Relaxed structures: C4H4I2HgN2

In C4H4I2HgN2, every Hg atom was replaced by Zn or Cd. Each began in the structure of C4H4I2HgN2, and the atoms and the lattice relaxed within its symmetry.

C4H4I2HgN2 (C2/c), relaxed in rVV10:
{"group": "C2/c", "cell": {"a": 10.61, "b": 13.779, "c": 7.814, "beta": 130.47}, "sites": [["C", "8f", 0.0147, 0.3401, 0.8504], ["C", "8f", 0.0273, 0.2501, 0.9433], ["H", "8f", 0.0281, 0.4072, 0.9345], ["H", "8f", 0.0496, 0.2435, 0.1002], ["Hg", "4a", 0, 0, 0], ["I", "8f", 0.2462, 0.4177, 0.4822], ["N", "8f", 0.0131, 0.1661, 0.8456]]}

C4H4I2ZnN2 (C2/c), relaxed in r2SCAN+D3(BJ):
{"group": "C2/c", "cell": {"a": 10.892, "b": 12.973, "c": 7.218, "beta": 131.14}, "sites": [["C", "8f", 0.0011, 0.3274, 0.8462], ["C", "8f", 0.0017, 0.2321, 0.9353], ["H", "8f", 0.0021, 0.3978, 0.9272], ["H", "8f", 0.0032, 0.2255, 0.086], ["I", "8f", 0.2413, 0.0729, 0.4905], ["N", "8f", 0.0007, 0.1435, 0.8426], ["Zn", "4a", 0, 0, 0]]}

C4H4I2CdN2 (C2/c), relaxed in r2SCAN+D3(BJ):
{"group": "C2/c", "cell": {"a": 11.157, "b": 13.369, "c": 7.554, "beta": 132.48}, "sites": [["C", "8f", 0.0003, 0.3339, 0.3413], ["C", "8f", 0.0005, 0.2415, 0.4264], ["Cd", "4a", 0, 0, 0], ["H", "8f", 0.0005, 0.4024, 0.4176], ["H", "8f", 0.001, 0.2348, 0.5696], ["I", "8f", 0.2488, 0.0772, 0.9986], ["N", "8f", 0.0002, 0.1556, 0.3378]]}

C4H4I2ZnN2 (C2/c), held on the lattice of C4H4I2HgN2, relaxed in rVV10:
{"group": "C2/c", "cell": {"a": 10.616, "b": 13.773, "c": 7.817, "beta": 130.47}, "sites": [["C", "8f", 0.0066, 0.3165, 0.8442], ["C", "8f", 0.0103, 0.2261, 0.9299], ["H", "8f", 0.0131, 0.3835, 0.9238], ["H", "8f", 0.018, 0.2198, 0.0755], ["I", "8f", 0.2423, 0.0691, 0.491], ["N", "8f", 0.0038, 0.1417, 0.8392], ["Zn", "4a", 0, 0, 0]]}

C4H4I2ZnN2 (C2/c), held on the lattice of C4H4I2HgN2, relaxed in r2SCAN+D3(BJ):
{"group": "C2/c", "cell": {"a": 10.562, "b": 13.798, "c": 7.789, "beta": 129.9}, "sites": [["C", "8f", 0.0042, 0.3108, 0.8418], ["C", "8f", 0.006, 0.2209, 0.9253], ["H", "8f", 0.0085, 0.3771, 0.9196], ["H", "8f", 0.0101, 0.2145, 0.0674], ["I", "8f", 0.2375, 0.0664, 0.4788], ["N", "8f", 0.0019, 0.1374, 0.837], ["Zn", "4a", 0, 0, 0]]}
